Relaxed structures: Sr2HfRuO6

In Sr2HfRuO6, every Ru atom was replaced by Ti, Nb or Ta. Each began in the structure of Sr2HfRuO6, and the atoms and the lattice relaxed within its symmetry.

Sr2HfRuO6 (P4/mmm), spin-polarized, unstable to distortion according to a learned potential, relaxed in PBE (VASP):
{"group": "P4/mmm", "cell": {"a": 5.72, "c": 4.06}, "sites": [["Hf", "1c", 0.5, 0.5, 0], ["O", "1b", 0, 0, 0.5], ["O", "1d", 0.5, 0.5, 0.5], ["O", "4j", 0.246, 0.246, 0], ["Ru", "1a", 0, 0, 0], ["Sr", "2e", 0, 0.5, 0.5]]}

Sr2HfRuO6 (P4/mmm), spin-polarized, unstable to distortion according to a learned potential, relaxed in r2SCAN+rVV10 (VASP):
{"group": "P4/mmm", "cell": {"a": 5.668, "c": 4.019}, "sites": [["Hf", "1c", 0.5, 0.5, 0], ["O", "1b", 0, 0, 0.5], ["O", "1d", 0.5, 0.5, 0.5], ["O", "4j", 0.2462, 0.2462, 0], ["Ru", "1a", 0, 0, 0], ["Sr", "2e", 0, 0.5, 0.5]]}

Sr2HfTiO6 (P4/mmm), unstable to distortion according to a learned potential, relaxed in PBE (VASP):
{"group": "P4/mmm", "cell": {"a": 5.702, "c": 4.063}, "sites": [["Hf", "1c", 0.5, 0.5, 0], ["O", "1b", 0, 0, 0.5], ["O", "1d", 0.5, 0.5, 0.5], ["O", "4j", 0.2435, 0.2435, 0], ["Sr", "2e", 0, 0.5, 0.5], ["Ti", "1a", 0, 0, 0]]}

Sr2HfTiO6 (P4/mmm), unstable to distortion according to a learned potential, relaxed in r2SCAN+rVV10 (VASP):
{"group": "P4/mmm", "cell": {"a": 5.648, "c": 4.021}, "sites": [["Hf", "1c", 0.5, 0.5, 0], ["O", "1b", 0, 0, 0.5], ["O", "1d", 0.5, 0.5, 0.5], ["O", "4j", 0.2436, 0.2436, 0], ["Sr", "2e", 0, 0.5, 0.5], ["Ti", "1a", 0, 0, 0]]}

Sr2HfNbO6 (P4/mmm), unstable to distortion according to a learned potential, relaxed in PBE (VASP):
{"group": "P4/mmm", "cell": {"a": 5.8, "c": 4.099}, "sites": [["Hf", "1c", 0.5, 0.5, 0], ["Nb", "1a", 0, 0, 0], ["O", "1b", 0, 0, 0.5], ["O", "1d", 0.5, 0.5, 0.5], ["O", "4j", 0.2472, 0.2472, 0], ["Sr", "2e", 0, 0.5, 0.5]]}

Sr2HfNbO6 (P4/mmm), unstable to distortion according to a learned potential, relaxed in r2SCAN+rVV10 (VASP):
{"group": "P4/mmm", "cell": {"a": 5.773, "c": 4.076}, "sites": [["Hf", "1c", 0.5, 0.5, 0], ["Nb", "1a", 0, 0, 0], ["O", "1b", 0, 0, 0.5], ["O", "1d", 0.5, 0.5, 0.5], ["O", "4j", 0.2491, 0.2491, 0], ["Sr", "2e", 0, 0.5, 0.5]]}

Sr2HfTaO6 (P4/mmm), unstable to distortion according to a learned potential, relaxed in PBE (VASP):
{"group": "P4/mmm", "cell": {"a": 5.8, "c": 4.102}, "sites": [["Hf", "1c", 0.5, 0.5, 0], ["O", "1b", 0, 0, 0.5], ["O", "1d", 0.5, 0.5, 0.5], ["O", "4j", 0.2465, 0.2465, 0], ["Sr", "2e", 0, 0.5, 0.5], ["Ta", "1a", 0, 0, 0]]}

Sr2HfTaO6 (P4/mmm), unstable to distortion according to a learned potential, relaxed in r2SCAN+rVV10 (VASP):
{"group": "P4/mmm", "cell": {"a": 5.745, "c": 4.063}, "sites": [["Hf", "1c", 0.5, 0.5, 0], ["O", "1b", 0, 0, 0.5], ["O", "1d", 0.5, 0.5, 0.5], ["O", "4j", 0.2468, 0.2468, 0], ["Sr", "2e", 0, 0.5, 0.5], ["Ta", "1a", 0, 0, 0]]}
